Crystal record: NiCu5Sn6 (R-3)

NiCu5Sn6 was modelled from CoCu5Sn6 (R-3; itself made from SnCu by substitution) by replacing Co by Ni.

Quantum ESPRESSO relaxed the cell in PBE, with GBRV 1.5 ultrasoft PBE pseudopotentials, cutoffs of 60 Ry for the orbitals and 480 Ry for the density, and Gaussian smearing of 0.1 eV. A copy was also relaxed with the machine-learned potential PET-OMat-S.

Computing times, on virtual CPUs of a shared server
Method | k-points | One run
PBE (Quantum ESPRESSO) | 5×5×5 | 5.3 min on 8 CPUs
PET-OMat-S | n/a | under 1 s on 1 CPU
One run is the wall time to compute the 12-atom cell from scratch, at fixed geometry with those k-points, plus any analysis of its bands, orbitals and charges, which differs between methods.

The density of states is a broadened average over interpolated bands, and can be 20% or more from the value at the Fermi level itself. The properties listed below are for a state with no moment on Ni.

The crystal is trigonal, R-3 (No. 148, hexagonal axes), with a = 7.159 Å, c = 15.333 Å. Its sites are Ni 3b (0, 0, 1/2); Cu 6c (0, 0, 0.3307), 3a (0, 0, 0), 6c (0, 0, 0.1660); Sn 18f (0.0076, 0.3416, 0.2477).

At 0 K, PET-OMat-S finds no imaginary vibration at the zone centre.

Method | Formation energy (eV/atom) | Volume per atom (Å³) | Bulk modulus (GPa) | Density of states within 0.4 eV of E_F (states/eV per atom)
PBE | −0.062 | 18.90 | n/a | 0.37
PET-OMat-S | −0.065 | 18.99 | 82 | n/a

It has no band gap in PBE.